Triclinic InGa2Al3As4P2 from first principles

InGa2Al3As4P2 was modelled from GaAlP2 (R3m; itself made from AlP by substitution) by replacing 33.3% of the Ga by In in an ordered pattern, then replacing 66.7% of the P by As in an ordered pattern.

PBEsol: plane-wave DFT (our DFT code), gave the structure
HSE06@PBE: hybrid DFT (GPAW), at the PBEsol geometry

Computing times, on virtual CPUs of a shared Intel Xeon (Granite Rapids) server
Method | k-points | One run
PBEsol (our DFT code) | 5×5×4 | 5.5 min on 1 CPU
r2SCAN (our DFT code) | 5×5×4 | 6.8 min on 1 CPU
HSE06@PBE (GPAW) | 3×3×3 | not given
One run is the wall time to compute the 12-atom cell from scratch, at fixed geometry with those k-points, plus any analysis of its bands, orbitals and charges, which differs between methods.

The formation energy's elemental references include orthorhombic P.

Property | Method and value
Band gap (eV) | PBEsol gives 1.12, HSE06@PBE gives 1.94
Formation energy (eV/atom) | PBEsol gives −0.381
Volume per atom (Å³) | PBEsol gives 22.68

In PBEsol the gap is direct in this ordered cell; the valence edge is mainly As p and P p.

At 0 K, the machine-learned potential MACE-MPA-0+D3(BJ) finds no imaginary vibration at the zone centre. Its PBEsol energy of mixing from InGa2Al3P6 and InGa2Al3As6 in the Cm structure is +3 meV/atom.

data_InGa2Al3As4P2
_symmetry_space_group_name_H-M 'P1'
_symmetry_Int_Tables_number 1
_cell_length_a 6.919
_cell_length_b 6.939
_cell_length_c 6.94
_cell_angle_alpha 60.01
_cell_angle_beta 70.6
_cell_angle_gamma 80.44
loop_
_atom_site_label
_atom_site_fract_x
_atom_site_fract_y
_atom_site_fract_z
Al1 0.9956 0.0153 0.9909
Al2 0.9952 0.3277 0.3455
Al3 0.0057 0.6578 0.667
As1 0.3704 0.3132 0.2107
P1 0.3696 0.6639 0.5601
As2 0.3705 0.022 0.857
As3 0.8955 0.6679 0.0364
As4 0.874 0.9946 0.3782
P2 0.8727 0.3383 0.7064
In1 0.497 0.667 0.1729
Ga1 0.4977 0.9886 0.5026
Ga2 0.5062 0.3438 0.8224